Relaxed structures: BeCd6Te7

In BeCd6Te7, every Te atom was replaced by S or Se. Each began in the structure of BeCd6Te7, and the atoms and the lattice relaxed within its symmetry.

BeCd6Te7 (R3), relaxed in r2SCAN (VASP):
{"group": "R3", "cell": {"a": 12.002, "c": 11.133}, "sites": [["Be", "3a", 0, 0, 0.5695], ["Cd", "9b", 0.0527, 0.8125, 0.2471], ["Cd", "9b", 0.1461, 0.4261, 0.5627], ["Te", "3a", 0, 0, 0.3469], ["Te", "9b", 0.0528, 0.8145, 0.9926], ["Te", "9b", 0.1592, 0.4545, 0.3088]]}

BeCd6Te7 (R3), relaxed in optPBE-vdW (VASP):
{"group": "R3", "cell": {"a": 12.139, "c": 11.264}, "sites": [["Be", "3a", 0, 0, 0.5693], ["Cd", "9b", 0.053, 0.8125, 0.2478], ["Cd", "9b", 0.1465, 0.4261, 0.5621], ["Te", "3a", 0, 0, 0.3481], ["Te", "9b", 0.0532, 0.8149, 0.9929], ["Te", "9b", 0.1599, 0.4559, 0.3081]]}

BeCd6S7 (R3), relaxed in PBEsol (GPAW):
{"group": "R3", "cell": {"a": 10.587, "c": 9.831}, "sites": [["Be", "3a", 0, 0, 0.5693], ["Cd", "9b", 0.0543, 0.8139, 0.2487], ["Cd", "9b", 0.1475, 0.4253, 0.5608], ["S", "3a", 0, 0, 0.3526], ["S", "9b", 0.055, 0.8159, 0.9935], ["S", "9b", 0.1626, 0.4603, 0.3063]]}

BeCd6S7 (R3), relaxed in optPBE-vdW (VASP):
{"group": "R3", "cell": {"a": 10.807, "c": 10.045}, "sites": [["Be", "3a", 0, 0, 0.5692], ["Cd", "9b", 0.0548, 0.8142, 0.2492], ["Cd", "9b", 0.1477, 0.4251, 0.5602], ["S", "3a", 0, 0, 0.355], ["S", "9b", 0.0554, 0.8162, 0.9937], ["S", "9b", 0.1642, 0.4626, 0.3055]]}

BeCd6S7 (R3), relaxed in HSE06 (VASP):
{"group": "R3", "cell": {"a": 10.703, "c": 9.941}, "sites": [["Be", "3a", 0, 0, 0.5692], ["Cd", "9b", 0.0544, 0.8139, 0.2487], ["Cd", "9b", 0.1477, 0.4252, 0.5608], ["S", "3a", 0, 0, 0.354], ["S", "9b", 0.0553, 0.816, 0.9935], ["S", "9b", 0.1637, 0.4614, 0.306]]}

BeCd6Se7 (R3), relaxed in PBEsol (GPAW):
{"group": "R3", "cell": {"a": 11.079, "c": 10.283}, "sites": [["Be", "3a", 0, 0, 0.5693], ["Cd", "9b", 0.0536, 0.8132, 0.2484], ["Cd", "9b", 0.1471, 0.4257, 0.5613], ["Se", "3a", 0, 0, 0.3503], ["Se", "9b", 0.0542, 0.8155, 0.9933], ["Se", "9b", 0.1611, 0.4581, 0.3071]]}

BeCd6Se7 (R3), relaxed in optPBE-vdW (VASP):
{"group": "R3", "cell": {"a": 11.329, "c": 10.524}, "sites": [["Be", "3a", 0, 0, 0.5691], ["Cd", "9b", 0.0541, 0.8134, 0.2489], ["Cd", "9b", 0.1474, 0.4257, 0.5607], ["Se", "3a", 0, 0, 0.3524], ["Se", "9b", 0.0545, 0.8158, 0.9936], ["Se", "9b", 0.1625, 0.4601, 0.3063]]}

BeCd6Se7 (R3), relaxed in HSE06 (VASP):
{"group": "R3", "cell": {"a": 11.195, "c": 10.394}, "sites": [["Be", "3a", 0, 0, 0.5692], ["Cd", "9b", 0.0536, 0.8132, 0.2483], ["Cd", "9b", 0.1473, 0.4256, 0.5613], ["Se", "3a", 0, 0, 0.3517], ["Se", "9b", 0.0544, 0.8156, 0.9932], ["Se", "9b", 0.1622, 0.4591, 0.3068]]}
